Magnetic moments of Na2Mn2F7 (Imm2)

The starting structure is that of Na2Fe2F7 (Imm2), with Fe replaced by Mn.

Method
VASP relaxed the atoms and the lattice in PBE+U, with PBE PAW potentials (F, Na_pv, Mn_pv), a 520 eV cutoff, Gaussian smearing of 0.05 eV, U = 3.9 eV on Mn d and 4×4×4 k-points along the computed cell's own vectors. r2SCAN was run once at that geometry, with no U, from the same starting spins. The spins are collinear and spin–orbit coupling is left out, so no moment has an orbital part. An atom's moment is the part within a sphere round it, so the atoms' moments needn't add up to the cell's. In a test, such moments on V to Ni lay typically 0.2 to 0.4 μB from measured ordered moments. In a test, a search of spin orders like the one below ended with antiparallel spins for three in four known antiferromagnets, and with parallel ones for seven in eight ferromagnets.

Computing times, on virtual CPUs of a shared server
Method | k-points | Work | Runs | Total CPU time
PBE+U (VASP) | 4×4×4 | 1 cell of 22 atoms, relaxed | 4 | 2.7 h
r2SCAN (VASP) | 4×4×4 | 1 cell of 22 atoms, fixed geometry | 1 | 81 min
A total includes any relaxation, mostly from another method's geometry, and further runs for band edges, spin states, other properties or references, whose cells and meshes can differ.

The relaxed crystal lies within 0.1 Å of the higher symmetry Imma. In a test of crystals so near a higher symmetry, about one in twenty had stopped over 1 meV per atom short of its minimum. The PBE+U formation energy is against the pure elements, each relaxed by the same method but with no U on Mn. It includes the fitted corrections of Wang et al. (2021) that the Materials Project uses: −0.462 eV for each F and −1.668 eV for each Mn. In a test on known compounds, such values lay typically 0.05 eV per atom from measured enthalpies, and over 0.18 in one case of ten. It doesn't show whether the crystal is stable against other compounds.

Results
Property | Method and value
Net spin moment of the 22-atom cell | PBE+U gives 18.00 μB, r2SCAN gives 18.00 μB
Formation energy | PBE+U gives −2.931 eV/atom
Volume | PBE+U gives 13.95 Å³ per atom

In PBE+U the state given has parallel spins, and a gap at the computed k-points. Its spins started with sizes of 5 μB on Mn. The crystal was first relaxed from a start with parallel spins, and two other patterns of signs were then tried at that geometry. The first state is the one given. The nearest other had antiparallel spins that don't cancel, with a net moment of 9.99 μB for this cell, and lay 46 meV per atom of Mn above it. An order that wasn't tried may lie lower. The relaxation kept the symmetry of the atoms and their starting spins. Any distortions of under 0.02 Å were then averaged out.

Structure
The crystal is orthorhombic (Imm2). Its 22-atom cell in POSCAR format:
Na2Mn2F7
1.0
-3.7078 5.3301 3.8836
3.7078 -5.3301 3.8836
3.7078 5.3301 -3.8836
F Na Mn
14 4 4
Direct
0.5318 0.8785 0.6533
0.2252 0.8785 0.3467
0.208 0.3814 0.446
0.9354 0.7621 0.554
0.9354 0.3814 0.1734
0.208 0.7621 0.8266
0.5674 0.5133 0.6735
0.8398 0.8939 0.3265
0.8398 0.5133 0.9459
0.5674 0.8939 0.0541
0.9967 0.9967 0
0.2439 0.3971 0.8469
0.5502 0.3971 0.1531
0.7786 0.2786 0.5
0.888 0.1375 0.7505
0.387 0.1375 0.2495
0.3886 0.1385 0.7499
0.3886 0.6386 0.2501
0.3877 0.6377 0.75
0.8877 0.6377 0.25
0.8877 0.6376 0.7499
0.8877 0.1378 0.2501

Spin moments in μB, in the same order of atoms:
PBE+U: 0.04 0.04 0.00 0.00 0.00 0.00 0.00 0.00 0.00 0.00 0.03 0.04 0.04 0.03 0.00 0.00 0.00 0.00 4.03 4.03 4.56 4.56
r2SCAN: 0.05 0.05 0.03 0.03 0.03 0.03 0.03 0.03 0.03 0.03 0.05 0.05 0.05 0.05 0.00 0.00 0.00 0.00 4.00 4.00 4.43 4.43